Computed properties of ZrAuAg (P4/mmm)

This crystal was derived from ScAuAg (P4/mmm) by replacing Sc by Zr.

How was it computed?
We optimised the atoms and lattice with plane-wave r2SCAN in our DFT code, keeping the symmetry. For comparison we relaxed it with PBEsol (our DFT code).

Computing times, on virtual CPUs of a shared AMD EPYC server
Method | k-points | One run
r2SCAN (our DFT code) | 11×11×5 | 56 s on 1 CPU
r2SCAN (VASP) | 11×11×5 | not given
PBEsol (our DFT code) | 11×11×5 | 26 s on 1 CPU
r2SCAN+rVV10 (our DFT code) | 11×11×5 | 40 s on 1 CPU
HSE06 (our DFT code) | 9×9×4 | 64 s on 6 CPUs
One run is the wall time to compute the 6-atom cell from scratch, at fixed geometry with those k-points, plus any analysis of its bands, orbitals and charges, which differs between methods.

The plasma energy is the unscreened one, from the bands' slopes on the Fermi surface, which was sampled on a fine grid of its own, and not on the k-mesh. It is not the plasmon's energy, which is shifted by transitions between bands. Among metals that have been measured, Drude fits to optical data mostly come within 10% of such values for simple and noble metals. They are up to about 40% lower for transition metals and their compounds, and lower still for strongly correlated ones. The mean over directions is a root mean square, and can be far from the value in any one direction: here the values in the basal plane and along c differ by a factor of up to 1.5. Spin-orbit coupling can matter with Au: in tests on metals with 5d elements, it lowered the plasma energy by 5% typically and 17% at most. The product ρλ of resistivity and mean free path follows from the Fermi surface alone, which was sampled on a fine grid of its own, and not on the k-mesh. It assumes one mean free path λ for all electrons, and gives neither ρ nor λ by itself. The smaller it is, the less resistivity a thin film's or wire's surfaces add. As a guide to real films it is rough: among metals that have been measured, fits to resistivity against thickness match it for some, and are larger for most, at times tenfold. The mean over directions is a harmonic one, and can be far from the value in any one direction: here the values in the basal plane and along c differ by a factor of up to 3.3. Spin-orbit coupling can matter with Au: in tests on W and Pt, it raised ρλ by 10 to 25%.

Where are the atoms?
The crystal is tetragonal (P4/mmm). Its primitive cell in JSON:
{"lattice_angstrom": [[3.5666, 0.0, 0.0], [0.0, 3.5666, 0.0], [0.0, 0.0, 8.8547]], "species": ["Zr", "Zr", "Ag", "Ag", "Au", "Au"], "fractional": [[0.0, 0.0, 0.0], [0.5, 0.5, 0.5], [0.0, 0.0, 0.3293], [0.0, 0.0, 0.6707], [0.5, 0.5, 0.1694], [0.5, 0.5, 0.8306]]}

What does the calculation predict?
Method | Formation energy (eV/atom) | Volume per atom (Å³) | Drude plasma energy (mean over directions), in eV | Resistivity times mean free path, ρλ (mean over directions), in 10⁻¹⁶ Ω m²
r2SCAN | −0.356 | 18.77 | 2.38 | 26.7
PBEsol | −0.384 | 18.26 | 2.21 | 30.4

It has no band gap in r2SCAN, and the states at the Fermi level are mainly Zr d. It has none in HSE06 either.

What is known of its stability?
At 0 K, PBEsol finds an imaginary vibration in a supercell of 192 atoms, which may only come from too few k-points.